Crystal record: Ba2Pt4InSn (P-3m1)

The starting structure is a calculated one from the Open Quantum Materials Database.

How was it computed?
We optimised the atoms and lattice with plane-wave r2SCAN in our DFT code, keeping the symmetry. For comparison we relaxed it with PBEsol (our DFT code) and the machine-learned potential SevenNet-0.

Computing times, on virtual CPUs of a shared AMD EPYC server
Method | k-points | One run
r2SCAN (our DFT code) | 9×9×3 | 63 s on 1 CPU
r2SCAN (VASP) | 9×9×3 | not given
PBEsol (our DFT code) | 9×9×3 | 47 s on 1 CPU
r2SCAN+SOC (our DFT code) | 9×9×3 | 58 s on 2 CPUs
HSE06 (our DFT code) | 9×9×3 | 46 s on 8 CPUs
HSE12 (our DFT code) | 9×9×3 | 43 s on 8 CPUs
SevenNet-0 | n/a | under 1 s on 1 CPU
One run is the wall time to compute the 8-atom cell from scratch, at fixed geometry with those k-points, plus any analysis of its bands, orbitals and charges, which differs between methods.

The density of states is a broadened average over interpolated bands, and can be 20% or more from the value at the Fermi level itself.

Where are the atoms?
data_Ba2Pt4InSn
_symmetry_space_group_name_H-M 'P-3m1'
_symmetry_Int_Tables_number 164
_cell_length_a 4.624
_cell_length_b 4.624
_cell_length_c 11.199
_cell_angle_alpha 90
_cell_angle_beta 90
_cell_angle_gamma 120
loop_
_atom_site_label
_atom_site_fract_x
_atom_site_fract_y
_atom_site_fract_z
In1 0 0 0
Sn1 0 0 0.5
Ba1 0.3333 0.6667 0.2483
Pt1 0.6667 0.3333 0.4556
Pt2 0.6667 0.3333 0.0434

What does the calculation predict?
Property | r2SCAN | PBEsol | SevenNet-0
Formation energy (eV/atom) | −0.787 | −0.662 | −0.728
Volume per atom (Å³) | 25.92 | 25.13 | 26.01
Bulk modulus (GPa) | n/a | 64 | 70
Density of states at E_F (states/eV per atom) | 0.42 | 0.45 | n/a
Shear modulus (GPa) | n/a | 26 | 24
Debye temperature from elasticity (K) | n/a | 179 | 172

It has no band gap in r2SCAN. It has none in HSE06 or HSE12 either. With 12×12×4 k-points in place of 9×9×3, r2SCAN gives a density of states at E_F of 0.38 states/eV per atom. TM in the program VASP has no result, as it failed a test of convergence.

What is known of its stability?
At 0 K, PBEsol finds no imaginary vibration at the zone centre.